Relaxed structures: Ca6Zn5Sn

In Ca6Zn5Sn, a fraction x of the Ca atoms was replaced by Li. Every composition used one cell of 12 atoms with 6 of these sites, and the atoms and the lattice relaxed.

Ca6Zn5Sn (Immm), relaxed in PBEsol (our DFT code):
{"group": "Immm", "cell": {"a": 5.11, "b": 7.392, "c": 15.382}, "sites": [["Ca", "4g", 0, 0.2407, 0], ["Ca", "8l", 0, 0.2544, 0.3309], ["Sn", "2c", 0, 0, 0.5], ["Zn", "2b", 0, 0.5, 0.5], ["Zn", "4i", 0, 0, 0.1652], ["Zn", "4j", 0, 0.5, 0.1653]]}

Ca6Zn5Sn (Immm), relaxed in SG4 (VASP):
{"group": "Immm", "cell": {"a": 5.129, "b": 7.416, "c": 15.439}, "sites": [["Ca", "4g", 0, 0.241, 0], ["Ca", "8l", 0, 0.2542, 0.3309], ["Sn", "2c", 0, 0, 0.5], ["Zn", "2b", 0, 0.5, 0.5], ["Zn", "4i", 0, 0, 0.1652], ["Zn", "4j", 0, 0.5, 0.165]]}

Ca6Zn5Sn (Immm), relaxed in HSE06 (our DFT code):
{"group": "Immm", "cell": {"a": 5.239, "b": 7.556, "c": 15.777}, "sites": [["Ca", "4g", 0, 0.2434, 0], ["Ca", "8l", 0, 0.253, 0.3321], ["Sn", "2c", 0, 0, 0.5], ["Zn", "2b", 0, 0.5, 0.5], ["Zn", "4i", 0, 0, 0.1652], ["Zn", "4j", 0, 0.5, 0.1682]]}

Ca6Zn5Sn (Immm), relaxed in AM05 (SIESTA):
{"group": "Immm", "cell": {"a": 5.093, "b": 7.398, "c": 15.324}, "sites": [["Ca", "4g", 0, 0.2398, 0], ["Ca", "8l", 0, 0.255, 0.3305], ["Sn", "2c", 0, 0, 0.5], ["Zn", "2b", 0, 0.5, 0.5], ["Zn", "4i", 0, 0, 0.1657], ["Zn", "4j", 0, 0.5, 0.1643]]}

LiCa5Zn5Sn (Imm2), relaxed in SG4 (VASP):
{"group": "Imm2", "cell": {"a": 5.011, "b": 15.205, "c": 7.179}, "sites": [["Ca", "2a", 0, 0, 0.7606], ["Ca", "4d", 0, 0.3181, 0.746], ["Ca", "4d", 0, 0.3371, 0.2535], ["Li", "2a", 0, 0, 0.2384], ["Sn", "2b", 0, 0.5, 0.9597], ["Zn", "2b", 0, 0.5, 0.5464], ["Zn", "4d", 0, 0.1498, 0.4681], ["Zn", "4d", 0, 0.1528, 0.0298]]}

LiCa5Zn5Sn (Imm2), relaxed in AM05 (SIESTA):
{"group": "Imm2", "cell": {"a": 4.978, "b": 15.044, "c": 7.097}, "sites": [["Ca", "2a", 0, 0, 0.2398], ["Ca", "4d", 0, 0.3154, 0.2536], ["Ca", "4d", 0, 0.3374, 0.7454], ["Li", "2a", 0, 0, 0.7637], ["Sn", "2b", 0, 0.5, 0.0418], ["Zn", "2b", 0, 0.5, 0.4543], ["Zn", "4d", 0, 0.1486, 0.5372], ["Zn", "4d", 0, 0.1512, 0.9641]]}

Li3Ca3Zn5Sn (Imm2), unstable to distortion according to a learned potential, relaxed in SG4 (VASP):
{"group": "Imm2", "cell": {"a": 4.763, "b": 14.619, "c": 7.055}, "sites": [["Ca", "2a", 0, 0, 0.7574], ["Ca", "4d", 0, 0.3042, 0.7468], ["Li", "2a", 0, 0, 0.2448], ["Li", "4d", 0, 0.3457, 0.2523], ["Sn", "2b", 0, 0.5, 0.9587], ["Zn", "2b", 0, 0.5, 0.5457], ["Zn", "4d", 0, 0.1463, 0.4626], ["Zn", "4d", 0, 0.1467, 0.035]]}

Li3Ca3Zn5Sn (Imm2), unstable to distortion according to a learned potential, relaxed in r2SCAN (our DFT code):
{"group": "Imm2", "cell": {"a": 4.799, "b": 14.805, "c": 7.086}, "sites": [["Ca", "2a", 0, 0, 0.7571], ["Ca", "4d", 0, 0.3042, 0.7465], ["Li", "2a", 0, 0, 0.2445], ["Li", "4d", 0, 0.3471, 0.2531], ["Sn", "2b", 0, 0.5, 0.9574], ["Zn", "2b", 0, 0.5, 0.5482], ["Zn", "4d", 0, 0.146, 0.0348], ["Zn", "4d", 0, 0.1463, 0.462]]}

Li3Ca3Zn5Sn (Imm2), unstable to distortion according to a learned potential, relaxed in HSE06 (our DFT code):
{"group": "Imm2", "cell": {"a": 4.842, "b": 14.973, "c": 7.189}, "sites": [["Ca", "2a", 0, 0, 0.7549], ["Ca", "4d", 0, 0.3054, 0.7474], ["Li", "2a", 0, 0, 0.2473], ["Li", "4d", 0, 0.3471, 0.2509], ["Sn", "2b", 0, 0.5, 0.9581], ["Zn", "2b", 0, 0.5, 0.5475], ["Zn", "4d", 0, 0.1458, 0.0312], ["Zn", "4d", 0, 0.1472, 0.4666]]}

Li3Ca3Zn5Sn (Imm2), unstable to distortion according to a learned potential, relaxed in AM05 (SIESTA):
{"group": "Imm2", "cell": {"a": 4.747, "b": 14.48, "c": 7.001}, "sites": [["Ca", "2a", 0, 0, 0.2443], ["Ca", "4d", 0, 0.304, 0.2533], ["Li", "2a", 0, 0, 0.7556], ["Li", "4d", 0, 0.3439, 0.7451], ["Sn", "2b", 0, 0.5, 0.0403], ["Zn", "2b", 0, 0.5, 0.4566], ["Zn", "4d", 0, 0.1452, 0.963], ["Zn", "4d", 0, 0.1465, 0.5403]]}

Li5CaZn5Sn (Cm), unstable to distortion according to a learned potential, relaxed in SG4 (VASP):
{"group": "Cm", "cell": {"a": 14.928, "b": 4.447, "c": 6.898, "beta": 116.99}, "sites": [["Ca", "2a", 0.3217, 0, 0.0681], ["Li", "2a", 0.0225, 0, 0.7872], ["Li", "2a", 0.1686, 0.5, 0.4097], ["Li", "2a", 0.1709, 0.5, 0.9338], ["Li", "2a", 0.3246, 0, 0.5773], ["Li", "2a", 0.4869, 0.5, 0.2276], ["Sn", "2a", 0.005, 0.5, 0.5277], ["Zn", "2a", 0.0005, 0.5, 0.9724], ["Zn", "2a", 0.1508, 0, 0.1926], ["Zn", "2a", 0.1514, 0, 0.6087], ["Zn", "2a", 0.3476, 0.5, 0.7951], ["Zn", "2a", 0.3495, 0.5, 0.3998]]}

Li5CaZn5Sn (Cm), unstable to distortion according to a learned potential, relaxed in r2SCAN (our DFT code):
{"group": "Cm", "cell": {"a": 15.261, "b": 4.469, "c": 6.883, "beta": 116.34}, "sites": [["Ca", "2a", 0.3179, 0, 0.0643], ["Li", "2a", 0.0275, 0, 0.7898], ["Li", "2a", 0.166, 0.5, 0.9323], ["Li", "2a", 0.1756, 0.5, 0.4205], ["Li", "2a", 0.3205, 0, 0.5737], ["Li", "2a", 0.4854, 0.5, 0.2258], ["Sn", "2a", 0.0032, 0.5, 0.5238], ["Zn", "2a", 0.146, 0, 0.6007], ["Zn", "2a", 0.1463, 0, 0.1912], ["Zn", "2a", 0.3568, 0.5, 0.41], ["Zn", "2a", 0.3594, 0.5, 0.8035], ["Zn", "2a", 0.4953, 0, 0.9643]]}

Li5CaZn5Sn (Cm), unstable to distortion according to a learned potential, relaxed in AM05 (SIESTA):
{"group": "Cm", "cell": {"a": 14.856, "b": 4.427, "c": 6.816, "beta": 117.06}, "sites": [["Ca", "2a", 0.319, 0, 0.0654], ["Li", "2a", 0.0217, 0, 0.7859], ["Li", "2a", 0.1708, 0.5, 0.4112], ["Li", "2a", 0.171, 0.5, 0.9368], ["Li", "2a", 0.3269, 0, 0.5814], ["Li", "2a", 0.4852, 0.5, 0.2242], ["Sn", "2a", 0.0053, 0.5, 0.5229], ["Zn", "2a", 0.0016, 0.5, 0.98], ["Zn", "2a", 0.1491, 0, 0.193], ["Zn", "2a", 0.1513, 0, 0.6043], ["Zn", "2a", 0.3478, 0.5, 0.3968], ["Zn", "2a", 0.3502, 0.5, 0.798]]}

Li6Zn5Sn (Immm), unstable to distortion according to a learned potential, relaxed in SG4 (VASP):
{"group": "Immm", "cell": {"a": 4.26, "b": 6.582, "c": 12.724}, "sites": [["Li", "4g", 0, 0.2341, 0], ["Li", "8l", 0, 0.2581, 0.3293], ["Sn", "2c", 0, 0, 0.5], ["Zn", "2b", 0, 0.5, 0.5], ["Zn", "4i", 0, 0, 0.1669], ["Zn", "4j", 0, 0.5, 0.1648]]}

Li6Zn5Sn (Immm), unstable to distortion according to a learned potential, relaxed in r2SCAN (our DFT code):
{"group": "Immm", "cell": {"a": 4.281, "b": 6.694, "c": 12.747}, "sites": [["Li", "4g", 0, 0.234, 0], ["Li", "8l", 0, 0.2585, 0.3296], ["Sn", "2c", 0, 0, 0.5], ["Zn", "2b", 0, 0.5, 0.5], ["Zn", "4i", 0, 0, 0.1668], ["Zn", "4j", 0, 0.5, 0.1651]]}

Li6Zn5Sn (Immm), unstable to distortion according to a learned potential, relaxed in HSE06 (our DFT code):
{"group": "Immm", "cell": {"a": 4.342, "b": 6.684, "c": 12.976}, "sites": [["Li", "4g", 0, 0.2372, 0], ["Li", "8l", 0, 0.2569, 0.3295], ["Sn", "2c", 0, 0, 0.5], ["Zn", "2b", 0, 0.5, 0.5], ["Zn", "4i", 0, 0, 0.1649], ["Zn", "4j", 0, 0.5, 0.164]]}

Li6Zn5Sn (Immm), unstable to distortion according to a learned potential, relaxed in AM05 (SIESTA) (doubtful: it relaxed to a cell whose proportions differ from the given one's by over 8%):
{"group": "Immm", "cell": {"a": 4.302, "b": 6.202, "c": 12.914}, "sites": [["Li", "4g", 0, 0.2361, 0], ["Li", "8l", 0, 0.2561, 0.3289], ["Sn", "2c", 0, 0, 0.5], ["Zn", "2b", 0, 0.5, 0.5], ["Zn", "4i", 0, 0, 0.166], ["Zn", "4j", 0, 0.5, 0.1671]]}
